Relaxed structures: HfZr2TiTe8

In HfZr2TiTe8, one Te atom in 16 (next to 1 Ti and 2 Zr) was replaced by Br or Sb. All runs used one cell of 24 atoms, in which the atoms and the lattice relaxed.

HfZr2TiTe8 (P2/m), relaxed in r2SCAN+D3(BJ):
{"group": "P2/m", "cell": {"a": 6.687, "b": 7.863, "c": 6.815, "beta": 90.05}, "sites": [["Hf", "1b", 0, 0.5, 0], ["Te", "2m", 0.2604, 0, 0.6775], ["Te", "2n", 0.2665, 0.5, 0.6691], ["Te", "4o", 0.2582, 0.2436, 0.1606], ["Ti", "1a", 0, 0, 0], ["Zr", "2k", 0, 0.2486, 0.5]]}

HfZr2TiTe8 (P2/m), relaxed in rVV10:
{"group": "P2/m", "cell": {"a": 6.704, "b": 7.947, "c": 6.878, "beta": 90.09}, "sites": [["Hf", "1b", 0, 0.5, 0], ["Te", "2m", 0.2645, 0, 0.6772], ["Te", "2n", 0.2704, 0.5, 0.6688], ["Te", "4o", 0.262, 0.2436, 0.161], ["Ti", "1a", 0, 0, 0], ["Zr", "2k", 0, 0.2485, 0.5]]}

Br substituting for Te (next to 1 Ti and 2 Zr) in HfZr2TiTe8 (P2/m), 1 in 16, relaxed in r2SCAN+D3(BJ):
24
Lattice="-6.8008 0 6.7006 6.8058 0 6.7344 0.0025 7.8445 6.7175" pbc="T T T"
Te -2.182 0 4.967
Te 4.551 0 4.963
Te 1.105 1.911 5.004
Ti 6.623 0 6.645
Ti 0.001 0 6.744
Zr -3.316 1.997 6.688
Hf 0.029 3.97 6.729
Zr 3.353 1.957 6.773
Br -4.564 0 8.222
Te -1.077 5.969 8.449
Te 2.177 0 8.515
Te -1.097 1.928 8.463
Te 5.727 1.875 8.466
Te -4.537 3.892 8.52
Te 2.266 3.953 8.537
Te 1.109 1.894 11.73
Te -2.238 3.911 11.653
Te 4.565 3.933 11.67
Te 1.108 5.933 11.722
Te -5.694 5.951 11.713
Hf 0.031 3.875 13.446
Zr -3.314 5.848 13.405
Zr 3.355 5.887 13.49
Te -1.094 5.916 15.181

Br substituting for Te (next to 1 Ti and 2 Zr) in HfZr2TiTe8 (P2/m), 1 in 16, relaxed in rVV10:
24
Lattice="-6.8686 0 6.7236 6.871 0 6.7547 0.0012 7.9195 6.7391" pbc="T T T"
Te 4.587 0 4.947
Te -2.207 0 4.958
Te 1.117 1.928 4.99
Ti 6.675 0 6.663
Zr -3.345 2.016 6.713
Hf 0.029 4.008 6.75
Ti 0.001 0 6.767
Zr 3.381 1.977 6.793
Br -4.61 0 8.274
Te -1.108 1.945 8.519
Te 5.778 1.895 8.517
Te -1.091 6.025 8.501
Te 2.201 0 8.568
Te -4.581 3.931 8.575
Te 2.289 3.989 8.59
Te 1.12 1.91 11.745
Te -2.264 3.95 11.665
Te 4.606 3.97 11.68
Te -5.75 6.009 11.73
Te 1.118 5.991 11.729
Hf 0.03 3.911 13.489
Zr -3.344 5.904 13.452
Zr 3.382 5.943 13.532
Te -1.107 5.975 15.258

Sb substituting for Te (next to 1 Ti and 2 Zr) in HfZr2TiTe8 (P2/m), 1 in 16, relaxed in r2SCAN+D3(BJ):
24
Lattice="-6.7921 0 6.6102 6.806 0 6.6529 0.007 7.8608 6.6315" pbc="T T T"
Te -2.179 0 4.884
Te 4.613 0 4.898
Te 1.11 1.903 4.901
Ti -6.74 0 6.631
Ti 0.009 0 6.628
Zr -3.417 1.932 6.631
Zr 3.429 1.954 6.639
Hf 0.005 3.912 6.627
Te -1.091 1.906 8.35
Sb -4.63 0 8.391
Te 2.203 0 8.373
Te 5.72 1.927 8.375
Te -4.55 3.929 8.394
Te 2.249 3.932 8.416
Te -1.079 5.933 8.354
Te 1.099 1.925 11.535
Te -2.245 3.943 11.477
Te 4.554 3.918 11.498
Te -5.701 5.936 11.514
Te 1.117 5.958 11.532
Hf 0.012 3.948 13.259
Zr -3.41 5.928 13.262
Zr 3.436 5.907 13.27
Te -1.084 5.955 14.981

Sb substituting for Te (next to 1 Ti and 2 Zr) in HfZr2TiTe8 (P2/m), 1 in 16, relaxed in rVV10:
24
Lattice="-6.8634 0 6.6559 6.8741 0 6.6954 0.0053 7.9387 6.6757" pbc="T T T"
Te -2.209 0 4.895
Te 4.654 0 4.91
Te 1.121 1.921 4.914
Ti -6.811 0 6.676
Ti 0.008 0 6.673
Zr -3.451 1.954 6.671
Zr 3.462 1.972 6.684
Hf 0.005 3.952 6.671
Te -1.108 1.926 8.425
Te 5.775 1.944 8.449
Te -1.094 5.994 8.429
Sb -4.673 0 8.473
Te 2.226 0 8.45
Te -4.595 3.966 8.471
Te 2.273 3.973 8.491
Te -2.274 3.981 11.533
Te 1.108 1.942 11.592
Te 4.595 3.958 11.553
Te -5.761 5.997 11.572
Te 1.126 6.018 11.59
Hf 0.01 3.986 13.347
Zr -3.445 5.985 13.347
Zr 3.467 5.967 13.359
Te -1.102 6.013 15.101
